Relaxed structures: Co4GeTi

Hydrostatic pressure was applied to Co4GeTi. The atoms and the lattice relaxed at each pressure.

Co4GeTi (P-6m2), at 5 GPa, relaxed in PBE:
{"group": "P-6m2", "cell": {"a": 4.015, "c": 4.938}, "sites": [["Co", "1a", 0, 0, 0], ["Co", "1d", "1/3", "2/3", 0.5], ["Co", "2i", "2/3", "1/3", 0.25], ["Ge", "1c", "1/3", "2/3", 0], ["Ti", "1b", 0, 0, 0.5]]}

Co4GeTi (P-6m2), at 10 GPa, relaxed in PBE:
{"group": "P-6m2", "cell": {"a": 3.988, "c": 4.899}, "sites": [["Co", "1a", 0, 0, 0], ["Co", "1d", "1/3", "2/3", 0.5], ["Co", "2i", "2/3", "1/3", 0.2498], ["Ge", "1c", "1/3", "2/3", 0], ["Ti", "1b", 0, 0, 0.5]]}

Co4GeTi (P-6m2), at 20 GPa, relaxed in PBE:
{"group": "P-6m2", "cell": {"a": 3.94, "c": 4.832}, "sites": [["Co", "1a", 0, 0, 0], ["Co", "1d", "1/3", "2/3", 0.5], ["Co", "2i", "2/3", "1/3", 0.2496], ["Ge", "1c", "1/3", "2/3", 0], ["Ti", "1b", 0, 0, 0.5]]}
